Relaxed structures: Fe4Pd4Ni5

Films of Fe4Pd4Ni5 with (100) faces were cut to different thicknesses. Each has the bulk's composition, and bare surfaces. Indices refer to the conventional cell of the ordered crystal (I4/m). The in-plane lattice was held at the bulk's, and all atoms relaxed.

The (100) surface of Fe4Pd4Ni5 (I4/m), 4.7 Å film, spin-polarized, relaxed in PBEsol:
13
Lattice="3.6126 0 0 0 9.3497 0 0 0 17.1561" pbc="T T F"
Fe 1.806 5.813 6.563
Ni 0 4.262 7.014
Fe 1.806 2.658 7.31
Pd 0 0.893 7.515
Pd 1.806 8.139 7.647
Ni 0 6.407 8.091
Ni 1.806 4.675 8.578
Ni 0 2.942 9.065
Pd 1.806 1.211 9.509
Pd 0 8.457 9.641
Fe 1.806 6.691 9.846
Ni 0 5.087 10.142
Fe 1.806 3.537 10.593

The (100) surface of Fe4Pd4Ni5 (I4/m), 9.4 Å film, spin-polarized, relaxed in PBEsol:
26
Lattice="3.6126 0 0 0 9.3497 0 0 0 21.8316" pbc="T T F"
Fe 1.806 5.793 6.706
Ni 0 4.301 7.123
Pd 0 0.942 7.315
Fe 1.806 2.759 7.253
Pd 1.806 8.126 7.655
Ni 0 6.367 8.278
Ni 1.806 4.673 8.749
Ni 0 2.962 9.086
Pd 1.806 1.179 9.29
Pd 0 8.561 9.621
Fe 1.806 6.794 9.98
Ni 0 5.078 10.394
Fe 1.806 3.301 10.746
Fe 0 1.374 11.086
Ni 1.806 8.946 11.438
Fe 0 7.231 11.852
Pd 1.806 5.464 12.211
Pd 0 3.495 12.542
Ni 1.806 1.713 12.746
Ni 0 0.002 13.082
Ni 1.806 7.657 13.554
Pd 0 5.899 14.177
Pd 1.806 3.733 14.517
Fe 0 1.916 14.578
Ni 1.806 0.373 14.709
Fe 0 8.231 15.125

The (100) surface of Fe4Pd4Ni5 (I4/m), 14.0 Å film, spin-polarized, relaxed in PBEsol:
39
Lattice="3.6126 0 0 0 9.3497 0 0 0 26.5071" pbc="T T F"
Fe 1.806 5.79 6.692
Ni 0 4.289 7.119
Pd 0 0.938 7.343
Fe 1.806 2.738 7.281
Pd 1.806 8.136 7.649
Ni 0 6.375 8.244
Ni 1.806 4.667 8.732
Ni 0 2.942 9.091
Pd 1.806 1.162 9.331
Pd 0 8.563 9.638
Fe 1.806 6.806 9.932
Ni 0 5.079 10.336
Fe 1.806 3.273 10.734
Fe 0 1.318 11.168
Ni 1.806 8.94 11.524
Fe 0 7.288 11.861
Pd 1.806 5.484 12.086
Pd 0 3.479 12.478
Ni 1.806 1.663 12.858
Ni 0 0 13.254
Ni 1.806 7.686 13.649
Pd 0 5.871 14.029
Pd 1.806 3.866 14.422
Fe 0 2.061 14.646
Ni 1.806 0.41 14.983
Fe 0 8.031 15.339
Fe 1.806 6.076 15.773
Ni 0 4.271 16.171
Fe 1.806 2.544 16.575
Pd 0 0.786 16.869
Pd 1.806 8.188 17.177
Ni 0 6.408 17.416
Ni 1.806 4.682 17.775
Ni 0 2.974 18.263
Pd 1.806 1.214 18.858
Fe 1.806 6.612 19.226
Pd 0 8.412 19.164
Ni 0 5.06 19.388
Fe 1.806 3.56 19.815
